Relaxed structures: LaNbO4

In LaNbO4, a fraction x of the La atoms was replaced by Lu. Every composition used one cell of 12 atoms with 2 of these sites, and the atoms and the lattice relaxed.

LaLuNb2O8 (I-4), relaxed in r2SCAN+rVV10:
{"group": "I-4", "cell": {"a": 5.258, "c": 11.144}, "sites": [["La", "2a", 0, 0, 0], ["Lu", "2c", 0, 0.5, 0.25], ["Nb", "2b", 0, 0, 0.5], ["Nb", "2d", 0, 0.5, 0.75], ["O", "8g", 0.1618, 0.7508, 0.4073], ["O", "8g", 0.1843, 0.2548, 0.8348]]}

LuNbO4 (I41/a), relaxed in r2SCAN+rVV10:
{"group": "I4_1/a", "origin": 2, "cell": {"a": 5.119, "c": 10.757}, "sites": [["Lu", "4b", 0, 0.25, 0.625], ["Nb", "4a", 0, 0.25, 0.125], ["O", "16f", 0.1846, 0.4982, 0.7837]]}
